Relaxed structures: Rh2PdZn3

One point defect at a time was put into Rh2PdZn3: Zn vacancy (8-fold site); H interstitial. The perfect cell has 24 atoms. Its lattice was held, and the atoms relaxed.

A neutral Zn vacancy (8-fold site) in Rh2PdZn3 (P4/mmm), 24-atom cell, relaxed in r2SCAN:
{"group": "I4/mmm", "cell": {"a": 6.003, "c": 17.951}, "sites": [["Pd", "8f", 0.25, 0.25, 0.25], ["Rh", "16m", 0.2436, 0.2436, 0.4196], ["Zn", "2a", 0, 0, 0], ["Zn", "4c", 0, 0.5, 0], ["Zn", "4e", 0, 0, 0.1585], ["Zn", "4e", 0, 0, 0.3363], ["Zn", "8g", 0, 0.5, 0.1623]]}

A neutral Zn vacancy (8-fold site) in Rh2PdZn3 (P4/mmm), 24-atom cell, relaxed in PBEsol:
{"group": "I4/mmm", "cell": {"a": 5.976, "c": 17.873}, "sites": [["Pd", "8f", 0.25, 0.25, 0.25], ["Rh", "16m", 0.2427, 0.2427, 0.4197], ["Zn", "2a", 0, 0, 0], ["Zn", "4c", 0, 0.5, 0], ["Zn", "4e", 0, 0, 0.1586], ["Zn", "4e", 0, 0, 0.3356], ["Zn", "8g", 0, 0.5, 0.1626]]}

A neutral H interstitial in Rh2PdZn3 (P4/mmm), 24-atom cell, relaxed in r2SCAN:
25
Lattice="0 6.0032 0 -6.0032 0 0 3.0016 3.0016 8.9755" pbc="T T T"
Zn -4.596 1.501 1.417
Zn -1.517 1.501 1.488
Zn -4.57 4.502 1.466
Zn -1.498 4.502 1.459
Rh -0.032 3.005 2.942
Rh -3.022 3.072 2.928
Rh -3.022 5.933 2.928
Rh -0.032 6 2.942
H -3.504 1.501 2.984
Zn -1.524 1.501 4.437
Zn -1.516 4.502 4.453
Zn 1.445 4.502 4.451
Zn 1.41 7.504 4.508
Rh -3.039 3.004 5.919
Rh -0.053 3.01 5.941
Rh -3.039 6.001 5.919
Rh -0.053 5.995 5.941
Zn -1.548 4.502 7.375
Zn 1.459 4.502 7.362
Zn -1.545 7.504 7.365
Zn 1.457 7.504 7.356
Pd -0.037 2.999 8.919
Pd 2.951 2.997 8.892
Pd -0.037 6.006 8.919
Pd 2.951 6.008 8.892

A neutral H interstitial in Rh2PdZn3 (P4/mmm), 24-atom cell, relaxed in PBEsol:
25
Lattice="0 5.976 0 -5.976 0 0 2.988 2.988 8.9365" pbc="T T T"
Zn -4.57 1.494 1.396
Zn -1.514 1.494 1.479
Zn -4.547 4.482 1.454
Zn -1.488 4.482 1.451
Rh -0.026 2.988 2.928
Rh -3.006 3.058 2.917
Rh -3.006 5.906 2.917
Rh -0.026 5.976 2.928
H -3.539 1.494 2.961
Zn -1.521 1.494 4.414
Zn -1.505 4.482 4.432
Zn 1.44 4.482 4.433
Zn 1.409 7.47 4.495
Rh -3.021 2.992 5.895
Rh -0.053 2.995 5.916
Rh -3.021 5.972 5.895
Rh -0.053 5.969 5.916
Zn 1.453 4.482 7.336
Zn -1.537 7.47 7.341
Zn 1.452 7.47 7.328
Zn -1.538 4.482 7.353
Pd -0.033 2.983 8.879
Pd 2.937 2.984 8.854
Pd -0.033 5.981 8.879
Pd 2.937 5.98 8.854
